AgPd3Au2Sn8 (Pm)

This crystal was built from Pd2AuSn4 (R-3m) by replacing 25% of the Pd by Ag in an ordered pattern.

How was it computed?
Structure relaxed by r2SCAN in our DFT code. Relaxed separately: PBEsol (our DFT code) and the machine-learned potential PET-MAD-S 1.6.

Computing times, on virtual CPUs of a shared AMD EPYC server
Method | k-points | One run
r2SCAN (our DFT code) | 10×6×5 | 6.1 min on 2 CPUs
r2SCAN (VASP) | 10×6×5 | not given
PBEsol (our DFT code) | 10×6×5 | 3.8 min on 2 CPUs
HSE06 (our DFT code) | 10×6×5 | 2.6 min on 16 CPUs
PET-MAD-S 1.6 | n/a | under 1 s on 1 CPU
One run is the wall time to compute the 14-atom cell from scratch, at fixed geometry with those k-points, plus any analysis of its bands, orbitals and charges, which differs between methods.

The density of states is a broadened average over interpolated bands, and can be 20% or more from the value at the Fermi level itself.

What does the calculation predict?
Formation energy (eV/atom): r2SCAN gives −0.241, PBEsol gives −0.324, PET-MAD-S 1.6 gives −0.235
Volume per atom (Å³): r2SCAN gives 22.46, PBEsol gives 22.01, PET-MAD-S 1.6 gives 22.46
Bulk modulus (GPa): PET-MAD-S 1.6 gives 75
Density of states within 0.4 eV of E_F (states/eV per atom): r2SCAN gives 0.35, PBEsol gives 0.37

It has no band gap in r2SCAN. It has none in HSE06 either.

What is known of its stability?
At 0 K, PET-MAD-S 1.6 finds no imaginary vibration in a supercell of 28 atoms. Its r2SCAN energy of mixing from Pd2AuSn4 and Ag2AuSn4 in the R-3m structure is +6 meV/atom.

Where are the atoms?
The crystal is monoclinic (Pm). Its primitive cell in extended XYZ format, in Å:
14
Lattice="2.1922 3.7971 0 6.6146 -3.819 -0.0079 2.213 -1.2777 -9.3905" pbc="T T T"
Ag 6.6 -1.279 -6.624
Pd 2.213 -1.278 -6.587
Pd 4.415 -0.017 -2.794
Pd 6.639 -3.833 -2.803
Sn 6.61 -1.285 -3.712
Sn 2.223 -1.284 -3.743
Sn 4.364 0.012 -5.581
Sn 6.673 -3.853 -5.555
Sn 4.337 -2.504 -8.073
Sn 8.87 -2.589 -8.007
Sn 4.411 -2.547 -1.443
Sn 2.213 1.254 -1.447
Au 6.588 -3.804 -0.03
Au 6.617 -1.289 -9.392